Sr3CdIn2 (P4/mmm)

This crystal was modelled from Sr3MgIn2 (P4/mmm) by replacing Mg by Cd.

How was it computed?
The DFT code relaxed the cell in r2SCAN, with the DFT code's soft PAW datasets, plane waves to 500 eV, Gaussian smearing of 0.1 eV. A copy was also relaxed with the hybrid HSE06.

Computing times, on virtual CPUs of a shared AMD EPYC server
Method | k-points | One run
r2SCAN | 10×10×3 | 42 s on 1 CPU
r2SCAN+D4 | 10×10×3 | 27 s on 1 CPU
HSE06 | 8×8×3 | 45 s on 4 CPUs
One run is the wall time to compute the 6-atom cell from scratch, at fixed geometry with those k-points, plus any analysis of its bands, orbitals and charges, which differs between methods.

The plasma energy is the unscreened one, from the bands' slopes on the Fermi surface, which was sampled on a fine grid of its own, and not on the k-mesh. It is not the plasmon's energy, which is shifted by transitions between bands. Among metals that have been measured, Drude fits to optical data mostly come within 10% of such values for simple and noble metals. They are up to about 40% lower for transition metals and their compounds, and lower still for strongly correlated ones. The mean over directions is a root mean square. The product ρλ of resistivity and mean free path follows from the Fermi surface alone, which was sampled on a fine grid of its own, and not on the k-mesh. It assumes one mean free path λ for all electrons, and gives neither ρ nor λ by itself. The smaller it is, the less resistivity a thin film's or wire's surfaces add. As a guide to real films it is rough: among metals that have been measured, fits to resistivity against thickness match it for some, and are larger for most, at times tenfold. The mean over directions is a harmonic one. HSE06 tends to make a metal's bands too wide and its moments too large, so a GGA is often nearer to measurement.

Where are the atoms?
data_Sr3CdIn2
_symmetry_space_group_name_H-M 'P4/mmm'
_symmetry_Int_Tables_number 123
_cell_length_a 4.036
_cell_length_b 4.036
_cell_length_c 12.286
_cell_angle_alpha 90
_cell_angle_beta 90
_cell_angle_gamma 90
loop_
_atom_site_label
_atom_site_fract_x
_atom_site_fract_y
_atom_site_fract_z
Cd1 0.5 0.5 0.5
Sr1 0 0 0
Sr2 0 0 0.3337
In1 0.5 0.5 0.1678

What does the calculation predict?
Formation energy (eV/atom): r2SCAN gives −0.474, HSE06 gives −0.410
Volume per atom (Å³): r2SCAN gives 33.36, HSE06 gives 33.82
Drude plasma energy (mean over directions), in eV: r2SCAN gives 5.07
Resistivity times mean free path, ρλ (mean over directions), in 10⁻¹⁶ Ω m²: r2SCAN gives 15.0

It has no band gap in r2SCAN. It has none in HSE06 either.

What is known of its stability?
At 0 K, PBEsol in a DFT program finds an imaginary vibration in a supercell of 432 atoms, which may only come from too few k-points.